Relaxed structures: MgZr3Ti2

One point defect at a time was put into MgZr3Ti2: Mg vacancy; Zr-on-Mg antisite; Ti vacancy. The perfect cell has 24 atoms. Its lattice was held, and the atoms relaxed.

A neutral Mg vacancy in MgZr3Ti2 (P4/mmm), 24-atom cell, relaxed in r2SCAN:
{"group": "I4/mmm", "cell": {"a": 6.103, "c": 27.408}, "sites": [["Mg", "2b", 0, 0, 0.5], ["Mg", "4c", 0, 0.5, 0], ["Ti", "4e", 0, 0, 0.1682], ["Ti", "4e", 0, 0, 0.3303], ["Ti", "8g", 0, 0.5, 0.1696], ["Zr", "8f", 0.25, 0.25, 0.25], ["Zr", "16m", 0.2477, 0.2477, 0.4055]]}

A neutral Mg vacancy in MgZr3Ti2 (P4/mmm), 24-atom cell, relaxed in PBEsol:
{"group": "I4/mmm", "cell": {"a": 6.037, "c": 26.937}, "sites": [["Mg", "2b", 0, 0, 0.5], ["Mg", "4c", 0, 0.5, 0], ["Ti", "4e", 0, 0, 0.1695], ["Ti", "4e", 0, 0, 0.3294], ["Ti", "8g", 0, 0.5, 0.1705], ["Zr", "8f", 0.25, 0.25, 0.25], ["Zr", "16m", 0.2483, 0.2483, 0.4054]]}

A neutral Zr-on-Mg antisite in MgZr3Ti2 (P4/mmm), 24-atom cell, relaxed in r2SCAN:
{"group": "I4/mmm", "cell": {"a": 6.103, "c": 27.408}, "sites": [["Mg", "2b", 0, 0, 0.5], ["Mg", "4c", 0, 0.5, 0], ["Ti", "4e", 0, 0, 0.1702], ["Ti", "4e", 0, 0, 0.3308], ["Ti", "8g", 0, 0.5, 0.1691], ["Zr", "2a", 0, 0, 0], ["Zr", "8f", 0.25, 0.25, 0.25], ["Zr", "16m", 0.2457, 0.2457, 0.093]]}

A neutral Zr-on-Mg antisite in MgZr3Ti2 (P4/mmm), 24-atom cell, relaxed in PBEsol:
{"group": "I4/mmm", "cell": {"a": 6.037, "c": 26.937}, "sites": [["Mg", "2b", 0, 0, 0.5], ["Mg", "4c", 0, 0.5, 0], ["Ti", "4e", 0, 0, 0.1708], ["Ti", "4e", 0, 0, 0.3303], ["Ti", "8g", 0, 0.5, 0.1696], ["Zr", "2a", 0, 0, 0], ["Zr", "8f", 0.25, 0.25, 0.25], ["Zr", "16m", 0.246, 0.246, 0.0925]]}

A neutral Ti vacancy in MgZr3Ti2 (P4/mmm), 24-atom cell, relaxed in r2SCAN:
23
Lattice="0 6.1033 0 -6.1033 0 0 3.0516 -3.0516 13.7038" pbc="T T T"
Mg -6.015 0.107 0.081
Mg -2.964 0.098 0.082
Mg -3.02 3.144 0.082
Mg -6.07 3.154 0.083
Zr -1.38 1.6 2.709
Zr -4.458 1.661 2.678
Zr -4.487 4.744 2.696
Zr -1.424 4.693 2.692
Ti -3.013 3.132 4.624
Ti -2.709 0.082 4.748
Ti -0.08 3.22 4.698
Zr 0.493 0.253 5.235
Zr -1.62 1.768 6.918
Zr -1.516 -1.477 6.985
Zr 1.539 3.781 6.968
Ti -3.141 0.098 8.988
Ti -0.085 0.059 9.008
Ti -2.972 3.114 9.206
Ti -0.019 3.071 9.213
Zr -1.52 -1.429 11.121
Zr 1.529 -1.414 11.155
Zr -1.518 1.553 11.155
Zr 1.536 1.594 11.199
